Relaxed structures: CoAgAl2

In strained CoAgAl2, one Ag atom in 8 was replaced by Cu or Au. All runs used one cell of 32 atoms, in which the atoms and the lattice normal to the strained plane relaxed.

Cu substituting for Ag in CoAgAl2 (P4/mmm), under -3% of biaxial strain in the (001) plane (on the ordered crystal's own axes), 1 in 8, spin-polarized, relaxed in PBEsol (VASP):
{"group": "I4/mmm", "cell": {"a": 7.819, "c": 13.913}, "sites": [["Ag", "2b", 0, 0, 0.5], ["Ag", "4c", 0, 0.5, 0], ["Ag", "8h", 0.2432, 0.2432, 0], ["Al", "16n", 0, 0.2471, 0.1459], ["Al", "16n", 0, 0.2511, 0.354], ["Co", "4d", 0, 0.5, 0.25], ["Co", "4e", 0, 0, 0.2523], ["Co", "8f", 0.25, 0.25, 0.25], ["Cu", "2a", 0, 0, 0]]}

Au substituting for Ag in CoAgAl2 (P4/mmm), under -3% of biaxial strain in the (001) plane (on the ordered crystal's own axes), 1 in 8, spin-polarized, relaxed in PBEsol (VASP):
{"group": "I4/mmm", "cell": {"a": 7.819, "c": 14.065}, "sites": [["Ag", "2b", 0, 0, 0.5], ["Ag", "4c", 0, 0.5, 0], ["Ag", "8h", 0.2486, 0.2486, 0.5], ["Al", "16n", 0, 0.2486, 0.147], ["Al", "16n", 0, 0.251, 0.3531], ["Au", "2a", 0, 0, 0], ["Co", "4d", 0, 0.5, 0.25], ["Co", "4e", 0, 0, 0.2522], ["Co", "8f", 0.25, 0.25, 0.25]]}
